Relaxed structures: SbAsO4

In a sheet of SbAsO4, one O atom in 16 (site 3 of 3) was replaced by N, F or Cl. All runs used one cell of 24 atoms, in which the atoms and the in-plane lattice relaxed.

A sheet of SbAsO4, relaxed in r2SCAN (VASP):
24
Lattice="6.9799 4.8564 0 -6.9799 4.8564 0 0 0 16.5501" pbc="T T F"
Sb -5.235 3.739 6.628
Sb 1.745 3.739 6.628
O -3.106 3.824 6.75
O -0.384 3.824 6.75
O 3.873 3.824 6.75
O -0.384 8.68 6.75
O -5.235 5.622 7.3
O 1.745 5.622 7.3
As -1.745 3.448 7.644
As -1.745 8.304 7.644
O -1.745 1.767 8.029
O -1.745 6.623 8.029
O 1.745 3.09 8.521
O 1.745 7.946 8.521
As 1.745 1.408 8.906
As 1.745 6.265 8.906
O -1.745 4.091 9.25
O 5.235 4.091 9.25
O 0.384 1.032 9.8
O -3.873 5.889 9.8
O 0.384 5.889 9.8
O 3.106 5.889 9.8
Sb -1.745 5.974 9.922
Sb 5.235 5.974 9.922

A sheet of SbAsO4, relaxed in PBEsol (VASP):
24
Lattice="7.0329 4.761 0 -7.0329 4.761 0 0 0 16.5501" pbc="T T F"
Sb -5.275 3.669 6.65
O -3.134 3.725 6.692
O -0.382 3.725 6.692
Sb 1.758 3.669 6.65
O 3.899 3.725 6.692
O -0.382 8.486 6.692
O -5.275 5.585 7.305
O 1.758 5.585 7.305
As -1.758 3.348 7.594
As -1.758 8.109 7.594
O -1.758 1.645 7.967
O -1.758 6.406 7.967
O 1.758 3.116 8.583
O 1.758 7.877 8.583
As 1.758 1.413 8.956
As 1.758 6.174 8.956
O -1.758 3.937 9.245
O 5.275 3.937 9.245
O 0.382 1.036 9.858
O -3.899 5.797 9.858
O 0.382 5.797 9.858
O 3.134 5.797 9.858
Sb -1.758 5.854 9.9
Sb 5.275 5.854 9.9

N substituting for O (site 3 of 3) in a sheet of SbAsO4, 1 in 16, spin-polarized, relaxed in r2SCAN (VASP):
24
Lattice="6.9754 4.9106 0 -6.9754 4.9106 0 0 0 16.5501" pbc="T T F"
Sb -5.228 3.801 6.625
Sb 1.74 3.801 6.625
O -3.105 3.878 6.775
O -0.383 3.878 6.775
O 3.865 3.863 6.784
O -0.377 8.773 6.784
O -5.243 5.691 7.282
O 1.755 5.691 7.282
As -1.744 3.491 7.668
As -1.744 8.387 7.678
O -1.744 1.8 8.019
N -1.744 6.606 7.994
O 1.73 3.122 8.508
O 1.758 8.032 8.508
As 1.734 1.439 8.879
As 1.754 6.35 8.879
O -1.744 4.076 9.3
O 5.232 4.175 9.264
O -3.86 5.975 9.746
O 0.372 5.975 9.746
O 0.393 1.055 9.797
O 3.095 5.965 9.797
Sb 5.232 6.06 9.914
Sb -1.744 5.97 9.974

N substituting for O (site 3 of 3) in a sheet of SbAsO4, 1 in 16, spin-polarized, relaxed in PBEsol (VASP):
24
Lattice="7.0269 4.8173 0 -7.0269 4.8173 0 0 0 16.5501" pbc="T T F"
Sb -5.269 3.735 6.643
Sb 1.756 3.735 6.643
O 3.892 3.735 6.726
O -3.133 3.804 6.723
O -0.38 3.804 6.723
O -0.378 8.552 6.726
O -5.3 5.655 7.282
O 1.787 5.655 7.282
As -1.757 3.416 7.623
As -1.757 8.17 7.639
O -1.757 1.7 7.95
N -1.757 6.384 7.96
O 1.743 3.149 8.567
O 1.771 7.967 8.567
As 1.743 1.445 8.922
As 1.77 6.263 8.922
O -1.757 3.925 9.306
O 5.27 4.035 9.255
O -3.888 5.875 9.793
O 0.374 5.875 9.793
O 0.393 1.06 9.854
O 3.12 5.877 9.854
Sb 5.27 5.952 9.882
Sb -1.757 5.847 9.965

F substituting for O (site 3 of 3) in a sheet of SbAsO4, 1 in 16, spin-polarized, relaxed in r2SCAN (VASP):
24
Lattice="6.9492 5.0045 0 -6.9492 5.0045 0 0 0 16.5501" pbc="T T F"
O 3.822 3.657 6.538
O -0.348 8.662 6.538
Sb -5.167 3.804 6.647
Sb 1.693 3.804 6.647
O -3.091 4.073 6.991
O -0.384 4.073 6.991
As 5.212 4.44 7.127
O -5.416 5.668 7.344
O 1.942 5.668 7.344
As -1.737 3.683 7.89
F -1.737 6.612 8.035
O -1.737 1.984 8.194
O 1.8 3.063 8.496
O 1.675 8.067 8.496
As 1.725 1.392 8.902
O 5.212 4.358 8.898
As 1.75 6.397 8.902
O -1.737 4.266 9.511
O -3.845 5.97 9.739
O 0.37 5.97 9.739
O 0.391 1.108 9.877
O 3.084 6.112 9.877
Sb -1.737 6.229 9.909
Sb 5.212 6.045 9.972

F substituting for O (site 3 of 3) in a sheet of SbAsO4, 1 in 16, spin-polarized, relaxed in PBEsol (VASP):
24
Lattice="7.0121 4.8907 0 -7.0121 4.8907 0 0 0 16.5501" pbc="T T F"
O 3.852 3.583 6.517
O -0.346 8.474 6.517
Sb -5.233 3.716 6.668
Sb 1.727 3.716 6.668
O -3.12 3.922 6.887
O -0.386 3.922 6.887
As 5.259 4.343 7.152
O -5.436 5.618 7.339
O 1.93 5.618 7.339
As -1.753 3.574 7.811
F -1.753 6.392 7.948
O -1.753 1.848 8.135
O 1.804 3.085 8.573
O 1.702 7.975 8.573
O 5.259 4.155 8.946
As 1.736 1.389 8.953
As 1.77 6.28 8.953
O -1.753 4.12 9.467
O -3.877 5.856 9.792
O 0.371 5.856 9.792
O 0.387 1.078 9.928
O 3.119 5.968 9.928
Sb -1.753 6.109 9.853
Sb 5.259 5.89 9.974

Cl substituting for O (site 3 of 3) in a sheet of SbAsO4, 1 in 16, spin-polarized, relaxed in r2SCAN (VASP):
24
Lattice="6.9229 5.3669 0 -6.9229 5.3669 0 0 0 16.5501" pbc="T T F"
Sb -5.284 4.208 6.666
Sb 1.823 4.208 6.666
O -3.129 3.998 6.818
O -0.333 3.998 6.818
O 3.843 4.715 6.863
O -0.382 10.082 6.863
O -5.033 6.066 7.363
O 1.572 6.066 7.363
Cl -1.731 6.783 7.509
As -1.731 3.648 7.668
As 5.192 4.19 7.767
O -1.731 1.977 8.054
O 2.009 3.212 8.403
O 1.452 8.579 8.403
As 1.798 1.558 8.847
As 1.663 6.925 8.847
O -1.731 4.309 9.292
O 5.192 4.869 9.382
O 0.404 1.371 9.75
O 3.057 6.738 9.75
O -3.825 6.483 9.825
O 0.364 6.483 9.825
Sb -1.731 6.218 9.899
Sb -1.731 1.39 9.958

Cl substituting for O (site 3 of 3) in a sheet of SbAsO4, 1 in 16, spin-polarized, relaxed in PBEsol (VASP):
24
Lattice="6.9645 5.3352 0 -6.9645 5.3352 0 0 0 16.5501" pbc="T T F"
Sb -5.312 4.199 6.683
Sb 1.83 4.199 6.683
O -3.151 3.968 6.783
O -0.331 3.968 6.783
O 3.864 4.688 6.764
O -0.382 10.023 6.764
O -5.059 6.072 7.377
O 1.576 6.072 7.377
Cl -1.741 6.707 7.549
As -1.741 3.598 7.635
As 5.223 4.14 7.679
O -1.741 1.901 7.987
O 2.057 3.248 8.453
O 1.426 8.583 8.453
As 1.824 1.578 8.893
As 1.659 6.913 8.893
O -1.741 4.198 9.305
O 5.223 4.786 9.331
O 0.41 1.396 9.796
O 3.073 6.731 9.796
Sb -1.741 1.354 9.913
Sb -1.741 6.121 9.925
O -3.834 6.466 9.89
O 0.352 6.466 9.89
